Orthorhombic ScNbF8 from first principles

ScNbF8 was derived from InNbF8 (Amm2; itself made from GeF4 by substitution) by replacing In by Sc.

How was it computed?
HSE06+D3: hybrid DFT (VASP), gave the structure
G0W0@PBEsol: many-body GW (VASP), at the HSE06+D3 geometry
r2SCAN+D3(BJ): meta-GGA DFT (VASP), relaxed for itself

Computing times, on virtual CPUs of a shared AMD EPYC server
Method | k-points | One run
HSE06+D3 (VASP) | 2×3×3 | 7.8 min on 4 CPUs
r2SCAN+D3(BJ) (VASP) | 4×6×6 | 5.1 min on 1 CPU
r2SCAN+rVV10 (VASP) | 4×6×6 | 2.9 min on 4 CPUs
TASK (VASP) | 4×6×6 | 23 min on 1 CPU
DD-RSH-CAM (VASP) | 2×3×3 | 5.7 min on 4 CPUs
G0W0@PBEsol (VASP) | 3×4×4 | 5.9 min on 16 CPUs
evGW0@r2SCAN (VASP) | 2×2×2 | 4.9 min on 6 CPUs
G0W0+BSE (VASP) | 3×5×5 | 5.2 min on 16 CPUs
One run is the wall time to compute the 10-atom cell from scratch, at fixed geometry with those k-points, plus any analysis of its bands, orbitals and charges, which differs between methods. One run of DD-RSH-CAM (VASP) leaves out the run for its permittivity. Semilocal runs correct the energies, forces and stresses of HSE06+D3 (VASP) for a coarse k-mesh, and a single run's time leaves them out. The time of a method with +BSE in its name includes its semilocal bands and screening, but not the run whose gap it borrows.

The G0W0@PBEsol gap is rough, as its basis and k-mesh aren't fully converged. Optical values are for the mean permittivity over polarisations, from direct transitions, broadened by 0.1 eV or more, and lack excitons, local fields and phonons. They have a k-mesh of their own (8×12×12), which can leave them a few per cent off. For G0W0@PBEsol they come from the transitions of r2SCAN+D3(BJ), all moved by the difference between the direct gaps, which can jump by a few tenths of an eV where that gap changes its k-point or its bands. For HSE06+D3 they come from its own bands, often on a coarser mesh. The onset of absorption is not the band gap. In tests on known crystals, it was typically 23% too low in PBEsol and 8% too low in r2SCAN, but 9% too high with the hybrid HSE06. HSE06+D3 (VASP): In tests on layered crystals, this functional mostly had a layer's own lattice within 1%, but put the layers 2 to 3% too far apart. The HSE06+D3 k-mesh is coarse, which can put its gap about 0.1 eV off.

Where are the atoms?
The crystal is orthorhombic (Amm2). Its primitive cell in POSCAR format:
ScNbF8
1.0
6.9606 0 0
0 3.12 2.7867
0 -3.12 2.7867
F Nb Sc
8 1 1
Direct
0 0.3708 0.8863
0.2928 0.8388 0.8388
0 0.8863 0.3708
0.2741 0.3987 0.3987
0.5 0.9447 0.3766
0.7259 0.3987 0.3987
0.5 0.3766 0.9447
0.7072 0.8388 0.8388
0.5 0.5666 0.5666
0 0.8799 0.8799

What does the calculation predict?
Band gap (eV): HSE06+D3 gives 6.32, G0W0@PBEsol gives 8.18, r2SCAN+D3(BJ) gives 4.64
Formation energy (eV/atom): r2SCAN+D3(BJ) gives −3.652
Volume per atom (Å³): HSE06+D3 gives 12.10, r2SCAN+D3(BJ) gives 11.69
Onset of strong absorption (10 per μm), in eV: HSE06+D3 gives 7.27, G0W0@PBEsol gives 8.96, r2SCAN+D3(BJ) gives 5.51

In HSE06+D3 the gap is direct. The self-consistent evGW0@r2SCAN in the program VASP gives a band gap of 8.82 eV. Excitons were added by the Bethe-Salpeter equation (G0W0+BSE, in VASP), on PBEsol bands moved rigidly to the gap of G0W0@PBEsol. In tests, such excitons' binding energies lay up to 35% above those of published calculations. The ions are held still. In a polar crystal their screening weakens the real binding, at times severalfold if it is well under 1 eV. The equation's k-mesh and limited bands can put its refractive index 5% off, or 10% near the absorption edge. Too narrow a borrowed gap puts the excitons too low by as much, and an index too high. In G0W0+BSE, the lowest direct exciton's binding energy is 1.84 eV, the lowest bright exciton's energy is 6.89 eV, the onset of strong absorption is 7.07 eV and the mean refractive index at 589 nm is 1.64. The binding energy counts from the smallest direct gap, and that exciton is dark or weak.

What is known of its stability?
At 0 K, the machine-learned potential PET-MAD-S 1.6+D3(BJ) finds it unstable, with imaginary vibration in a supercell of 80 atoms (down to 38i cm⁻¹).